Relaxed structures: Ca3Zn

In Ca3Zn, one Ca atom in 18 (6-fold site) was replaced by Zr or Hf. All runs used one cell of 24 atoms, in which the atoms and the lattice relaxed.

Ca3Zn (Cmcm), relaxed in PBEsol:
{"group": "Cmcm", "cell": {"a": 3.92, "b": 13.436, "c": 9.917}, "sites": [["Ca", "4c", 0, 0.0668, 0.25], ["Ca", "8f", 0, 0.3563, 0.0626], ["Zn", "4c", 0, 0.2593, 0.75]]}

Ca3Zn (Cmcm), relaxed in r2SCAN:
{"group": "Cmcm", "cell": {"a": 3.998, "b": 13.516, "c": 10.147}, "sites": [["Ca", "4c", 0, 0.0705, 0.25], ["Ca", "8f", 0, 0.3563, 0.0637], ["Zn", "4c", 0, 0.2574, 0.75]]}

Ca3Zn (Cmcm), relaxed in HSE06:
{"group": "Cmcm", "cell": {"a": 4.027, "b": 13.584, "c": 10.318}, "sites": [["Ca", "4c", 0, 0.0691, 0.25], ["Ca", "8f", 0, 0.3571, 0.0619], ["Zn", "4c", 0, 0.2567, 0.75]]}

Zr substituting for Ca (6-fold site) in Ca3Zn (Cmcm), 1 in 18, relaxed in PBEsol:
{"group": "Amm2", "cell": {"a": 9.829, "b": 11.95, "c": 12.807}, "sites": [["Ca", "2b", 0.5, 0, 0.2508], ["Ca", "4c", 0.1876, 0, 0.7019], ["Ca", "4c", 0.3102, 0, 0.9901], ["Ca", "4d", 0, 0.1686, 0.9216], ["Ca", "4e", 0.5, 0.1634, 0.778], ["Ca", "8f", 0.1836, 0.1856, 0.1943], ["Ca", "8f", 0.302, 0.1492, 0.4679], ["Zn", "2a", 0, 0, 0.1231], ["Zn", "2b", 0.5, 0, 0.5962], ["Zn", "4d", 0, 0.1142, 0.5396], ["Zn", "4e", 0.5, 0.1855, 0.0826], ["Zr", "2a", 0, 0, 0.3531]]}

Zr substituting for Ca (6-fold site) in Ca3Zn (Cmcm), 1 in 18, relaxed in r2SCAN:
{"group": "Amm2", "cell": {"a": 10.015, "b": 12.153, "c": 12.984}, "sites": [["Ca", "2b", 0.5, 0, 0.2512], ["Ca", "4c", 0.1851, 0, 0.6999], ["Ca", "4c", 0.3108, 0, 0.989], ["Ca", "4d", 0, 0.168, 0.9234], ["Ca", "4e", 0.5, 0.1632, 0.773], ["Ca", "8f", 0.1826, 0.1848, 0.1953], ["Ca", "8f", 0.3037, 0.1508, 0.4692], ["Zn", "2a", 0, 0, 0.1282], ["Zn", "2b", 0.5, 0, 0.5938], ["Zn", "4d", 0, 0.1153, 0.5386], ["Zn", "4e", 0.5, 0.1825, 0.0827], ["Zr", "2a", 0, 0, 0.3558]]}

Zr substituting for Ca (6-fold site) in Ca3Zn (Cmcm), 1 in 18, relaxed in HSE06:
{"group": "Amm2", "cell": {"a": 10.139, "b": 12.25, "c": 13.09}, "sites": [["Ca", "2b", 0.5, 0, 0.2517], ["Ca", "4c", 0.1863, 0, 0.7006], ["Ca", "4c", 0.3097, 0, 0.9889], ["Ca", "4d", 0, 0.1676, 0.9214], ["Ca", "4e", 0.5, 0.1633, 0.775], ["Ca", "8f", 0.1824, 0.1851, 0.196], ["Ca", "8f", 0.3011, 0.1503, 0.4679], ["Zn", "2a", 0, 0, 0.1307], ["Zn", "2b", 0.5, 0, 0.5933], ["Zn", "4d", 0, 0.1164, 0.5387], ["Zn", "4e", 0.5, 0.1842, 0.0816], ["Zr", "2a", 0, 0, 0.3563]]}

Hf substituting for Ca (6-fold site) in Ca3Zn (Cmcm), 1 in 18, relaxed in PBEsol:
{"group": "Amm2", "cell": {"a": 9.828, "b": 11.984, "c": 12.739}, "sites": [["Ca", "2b", 0.5, 0, 0.2503], ["Ca", "4c", 0.1872, 0, 0.7021], ["Ca", "4c", 0.3096, 0, 0.9902], ["Ca", "4d", 0, 0.1684, 0.9224], ["Ca", "4e", 0.5, 0.1636, 0.778], ["Ca", "8f", 0.183, 0.1858, 0.1947], ["Ca", "8f", 0.3011, 0.1487, 0.4678], ["Hf", "2a", 0, 0, 0.3523], ["Zn", "2a", 0, 0, 0.1257], ["Zn", "2b", 0.5, 0, 0.5961], ["Zn", "4d", 0, 0.1138, 0.5385], ["Zn", "4e", 0.5, 0.1852, 0.0814]]}

Hf substituting for Ca (6-fold site) in Ca3Zn (Cmcm), 1 in 18, relaxed in r2SCAN:
{"group": "Amm2", "cell": {"a": 10.007, "b": 12.183, "c": 12.915}, "sites": [["Ca", "2b", 0.5, 0, 0.2505], ["Ca", "4c", 0.1848, 0, 0.7001], ["Ca", "4c", 0.3102, 0, 0.9889], ["Ca", "4d", 0, 0.1681, 0.924], ["Ca", "4e", 0.5, 0.1635, 0.7731], ["Ca", "8f", 0.1822, 0.185, 0.1959], ["Ca", "8f", 0.3026, 0.1502, 0.4691], ["Hf", "2a", 0, 0, 0.3549], ["Zn", "2a", 0, 0, 0.1312], ["Zn", "2b", 0.5, 0, 0.594], ["Zn", "4d", 0, 0.1148, 0.5372], ["Zn", "4e", 0.5, 0.1823, 0.0815]]}

Hf substituting for Ca (6-fold site) in Ca3Zn (Cmcm), 1 in 18, relaxed in HSE06:
{"group": "Amm2", "cell": {"a": 10.124, "b": 12.289, "c": 13.031}, "sites": [["Ca", "2b", 0.5, 0, 0.2509], ["Ca", "4c", 0.1863, 0, 0.7011], ["Ca", "4c", 0.3088, 0, 0.9888], ["Ca", "4d", 0, 0.168, 0.9217], ["Ca", "4e", 0.5, 0.1637, 0.7755], ["Ca", "8f", 0.1819, 0.1854, 0.1961], ["Ca", "8f", 0.3002, 0.1498, 0.4678], ["Hf", "2a", 0, 0, 0.3554], ["Zn", "2a", 0, 0, 0.1322], ["Zn", "2b", 0.5, 0, 0.5941], ["Zn", "4d", 0, 0.116, 0.5383], ["Zn", "4e", 0.5, 0.1839, 0.0805]]}
